Relaxed structures: KBi2

One point defect at a time was put into KBi2: Bi vacancy; Bi interstitial; O interstitial. The perfect cell has 24 atoms. Its lattice was held, and the atoms relaxed.

KBi2 (Fd-3m), relaxed in PBE (VASP):
{"group": "Fd-3m", "origin": 2, "cell": {"a": 9.614}, "sites": [["Bi", "16d", 0, 0, 0.5], ["K", "8a", 0.125, 0.125, 0.125]]}

A neutral Bi vacancy in KBi2 (Fd-3m), 24-atom cell, relaxed in PBE (VASP):
{"group": "R-3m", "cell": {"a": 13.597, "c": 16.653}, "sites": [["Bi", "9e", 0, 0.5, 0], ["Bi", "18g", 0, 0.2499, 0.5], ["Bi", "18h", 0.0821, 0.1642, 0.1699], ["K", "6c", 0, 0, 0.3757], ["K", "18h", 0.0019, 0.5009, 0.6245]]}

A neutral Bi interstitial in KBi2 (Fd-3m), 24-atom cell, relaxed in PBE (VASP):
25
Lattice="9.6144 0 0 0 9.6144 0 0 0 9.6144" pbc="T T T"
Bi 5.83 1.253 1.169
Bi 8.393 3.558 1.169
Bi 1.253 5.83 1.169
Bi 3.558 8.393 1.169
K 1.837 1.837 2.042
K 7.122 7.122 2.365
Bi 4.049 4.049 2.828
Bi 8.286 0.975 3.493
Bi 0.975 8.286 3.493
Bi 6.802 3.731 3.958
Bi 3.731 6.802 3.958
K 4.86 0.379 4.78
K 0.379 4.86 4.78
Bi 1.175 1.175 5.87
Bi 3.558 3.558 5.986
Bi 8.387 8.387 5.999
Bi 6.101 6.101 6.094
K 7.301 2.356 7.302
K 2.356 7.301 7.302
Bi 3.558 1.198 8.308
Bi 1.198 3.558 8.308
Bi 8.467 5.987 8.465
Bi 5.987 8.467 8.465
K 4.846 4.846 9.245
K 9.473 9.473 9.475

A neutral O interstitial in KBi2 (Fd-3m), 24-atom cell, relaxed in PBE (VASP):
25
Lattice="9.6144 0 0 0 9.6144 0 0 0 9.6144" pbc="T T T"
K 9.608 9.608 0.014
Bi 6.037 1.112 1.215
Bi 8.441 3.548 1.227
Bi 1.112 6.037 1.215
Bi 3.548 8.441 1.227
K 2.594 2.594 2.325
K 7.047 7.047 2.344
O 4.551 4.551 2.372
Bi 8.474 1.114 3.582
Bi 6.056 3.48 3.608
Bi 3.48 6.056 3.608
Bi 1.114 8.474 3.582
K 9.6 4.786 4.806
K 4.786 9.6 4.806
Bi 1.198 1.198 6.036
Bi 3.588 3.588 6.015
Bi 5.98 5.98 5.955
Bi 8.374 8.374 6.029
K 7.222 2.347 7.284
K 2.347 7.222 7.284
Bi 3.61 1.187 8.403
Bi 1.187 3.61 8.403
Bi 8.379 5.97 8.39
Bi 5.97 8.379 8.39
K 4.791 4.791 9.459
